Relaxed structures: LiZnPO4

In LiZnPO4, one P atom in 5 was replaced by Ge, As or Sn. All runs used one cell of 35 atoms, in which the atoms and the lattice relaxed.

Ge substituting for P in LiZnPO4 (I-4), 1 in 5, spin-polarized, relaxed in r2SCAN (VASP):
{"group": "I-4", "cell": {"a": 10.531, "c": 7.601}, "sites": [["Ge", "2b", 0, 0, 0.5], ["Li", "2d", 0, 0.5, 0.75], ["Li", "8g", 0.1018, 0.7978, 0.2345], ["O", "8g", 0.0131, 0.6571, 0.8918], ["O", "8g", 0.0439, 0.1237, 0.6416], ["O", "8g", 0.0681, 0.1865, 0.1119], ["O", "8g", 0.0844, 0.6398, 0.3756], ["O", "8g", 0.2166, 0.2709, 0.8831], ["P", "8g", 0.1035, 0.3047, 0.0026], ["Zn", "2c", 0, 0.5, 0.25], ["Zn", "8g", 0.0965, 0.7967, 0.7606]]}

Ge substituting for P in LiZnPO4 (I-4), 1 in 5, spin-polarized, relaxed in PBEsol (VASP):
{"group": "I-4", "cell": {"a": 10.578, "c": 7.586}, "sites": [["Ge", "2d", 0, 0.5, 0.75], ["Li", "2a", 0, 0, 0], ["Li", "8g", 0.1015, 0.7021, 0.4855], ["O", "8g", 0.0142, 0.8423, 0.1415], ["O", "8g", 0.0439, 0.3758, 0.8911], ["O", "8g", 0.0686, 0.3144, 0.3626], ["O", "8g", 0.0837, 0.8607, 0.6255], ["O", "8g", 0.2169, 0.229, 0.132], ["P", "8g", 0.1033, 0.1956, 0.2525], ["Zn", "2b", 0, 0, 0.5], ["Zn", "8g", 0.0959, 0.7029, 0.0093]]}

As substituting for P in LiZnPO4 (I-4), 1 in 5, relaxed in r2SCAN (VASP):
{"group": "I-4", "cell": {"a": 10.577, "c": 7.493}, "sites": [["As", "2d", 0, 0.5, 0.75], ["Li", "2a", 0, 0, 0], ["Li", "8g", 0.1015, 0.7019, 0.4905], ["O", "8g", 0.0138, 0.8407, 0.1387], ["O", "8g", 0.0417, 0.3753, 0.88], ["O", "8g", 0.0655, 0.3139, 0.366], ["O", "8g", 0.0859, 0.8617, 0.6269], ["O", "8g", 0.2143, 0.233, 0.1328], ["P", "8g", 0.1015, 0.1977, 0.2525], ["Zn", "2b", 0, 0, 0.5], ["Zn", "8g", 0.0996, 0.7039, 0.0083]]}

As substituting for P in LiZnPO4 (I-4), 1 in 5, relaxed in PBEsol (VASP):
{"group": "I-4", "cell": {"a": 10.61, "c": 7.504}, "sites": [["As", "2d", 0, 0.5, 0.75], ["Li", "2a", 0, 0, 0], ["Li", "8g", 0.1014, 0.7023, 0.4905], ["O", "8g", 0.0149, 0.84, 0.1385], ["O", "8g", 0.0419, 0.3743, 0.8801], ["O", "8g", 0.0659, 0.3147, 0.3667], ["O", "8g", 0.0849, 0.8622, 0.627], ["O", "8g", 0.215, 0.233, 0.1326], ["P", "8g", 0.1013, 0.1979, 0.2525], ["Zn", "2b", 0, 0, 0.5], ["Zn", "8g", 0.0995, 0.7039, 0.0072]]}

Sn substituting for P in LiZnPO4 (I-4), 1 in 5, spin-polarized, relaxed in r2SCAN (VASP):
{"group": "I-4", "cell": {"a": 10.464, "c": 7.844}, "sites": [["Li", "2d", 0, 0.5, 0.75], ["Li", "8g", 0.1026, 0.7943, 0.2182], ["O", "8g", 0.0108, 0.6505, 0.9005], ["O", "8g", 0.0501, 0.1319, 0.6621], ["O", "8g", 0.0735, 0.1879, 0.1055], ["O", "8g", 0.0818, 0.6433, 0.371], ["O", "8g", 0.2209, 0.7211, 0.6139], ["P", "8g", 0.1081, 0.3099, 0.0048], ["Sn", "2b", 0, 0, 0.5], ["Zn", "2c", 0, 0.5, 0.25], ["Zn", "8g", 0.094, 0.7914, 0.7742]]}

Sn substituting for P in LiZnPO4 (I-4), 1 in 5, spin-polarized, relaxed in PBEsol (VASP):
{"group": "I-4", "cell": {"a": 10.516, "c": 7.824}, "sites": [["Li", "2a", 0, 0, 0], ["Li", "8g", 0.1031, 0.7057, 0.4693], ["O", "8g", 0.0123, 0.8486, 0.1504], ["O", "8g", 0.0504, 0.3675, 0.9113], ["O", "8g", 0.0738, 0.3131, 0.3566], ["O", "8g", 0.0814, 0.8574, 0.6208], ["O", "8g", 0.2208, 0.2209, 0.1349], ["P", "8g", 0.1075, 0.1906, 0.2548], ["Sn", "2d", 0, 0.5, 0.75], ["Zn", "2b", 0, 0, 0.5], ["Zn", "8g", 0.0933, 0.7078, 0.0223]]}
